Relaxed structures: Ga8PAs7

The amount of Sn in Ga8PAs7 was varied, by putting it in place of one Ga atom (site 5 of 8) in cells of 32 and 16 atoms. In each cell the atoms and the lattice relaxed.

Ga8PAs7 (Pm), relaxed in PBE (VASP):
{"group": "Pm", "cell": {"a": 7.001, "b": 4.043, "c": 13.404, "beta": 100.05}, "sites": [["As", "1a", 0.1874, 0, 0.5623], ["As", "1a", 0.4352, 0, 0.3103], ["As", "1a", 0.6876, 0, 0.0625], ["As", "1a", 0.9398, 0, 0.8147], ["As", "1b", 0.4368, 0.5, 0.814], ["As", "1b", 0.6877, 0.5, 0.5627], ["As", "1b", 0.9385, 0.5, 0.3111], ["Ga", "1a", 0.0082, 0, 0.0034], ["Ga", "1a", 0.2503, 0, 0.75], ["Ga", "1a", 0.499, 0, 0.4989], ["Ga", "1a", 0.7494, 0, 0.2498], ["Ga", "1b", 0.0003, 0.5, 0.4991], ["Ga", "1b", 0.2485, 0.5, 0.2445], ["Ga", "1b", 0.4934, 0.5, 0.0024], ["Ga", "1b", 0.7507, 0.5, 0.7518], ["P", "1b", 0.1873, 0.5, 0.0624]]}

Sn substituting for Ga (site 5 of 8) in Ga8PAs7 (Pm), 6.25% Sn, relaxed in PBE (VASP):
32
Lattice="-7.0619 4.0948 -0.0109 -7.0619 -4.0948 -0.0109 4.7285 0 13.2724" pbc="T T T"
Sn -3.549 -2.047 0.028
Ga -14.048 -0.019 0.001
Ga -6.986 0.019 0.012
Ga -3.622 2.047 -0.005
P -5.893 2.047 0.829
P -5.986 -2.047 0.858
As -9.353 -0.12 0.87
As -2.292 0.12 0.881
Ga -5.873 2.047 3.25
Ga -5.88 -2.047 3.284
Ga -9.413 -0.004 3.366
Ga -2.351 0.004 3.377
As -8.226 -2.047 4.14
As -11.784 -0.004 4.103
As -4.722 0.004 4.114
As -8.22 2.047 4.119
Ga -4.699 -4.094 6.621
Ga -8.221 -2.047 6.623
Ga -1.166 -2.047 6.631
Ga -4.699 -0.001 6.621
As -3.526 -2.047 7.449
As -7.057 -0.001 7.43
As 0.005 0.001 7.441
As -3.52 2.047 7.438
Ga -7.067 -0.033 9.909
Ga -0.005 0.033 9.92
Ga -3.476 2.047 9.935
Ga -3.511 -2.047 9.952
As -5.883 2.047 10.637
As -5.877 -2.047 10.768
As -9.399 0.004 10.779
As -2.337 -0.004 10.79

Sn substituting for Ga (site 5 of 8) in Ga8PAs7 (Pm), 12.5% Sn, relaxed in PBE (VASP):
16
Lattice="0 -4.1125 0 -7.137 0 0.0085 2.395 0 -13.3968" pbc="T T T"
Sn -1.245 -2.056 -13.381
Ga -4.661 0 -13.383
P -3.699 -2.056 -12.49
As 0.158 0 -12.429
Ga -3.579 -2.056 -10.057
Ga 0.005 0 -9.922
As 1.207 -2.056 -9.185
As -2.398 0 -9.228
Ga -5.937 -2.056 -6.685
Ga -2.375 0 -6.699
As -1.176 -2.056 -5.887
As -4.755 0 -5.892
Ga -1.139 -2.056 -3.38
Ga -4.779 0 -3.412
As -3.555 -2.056 -2.662
As 0.018 0 -2.507
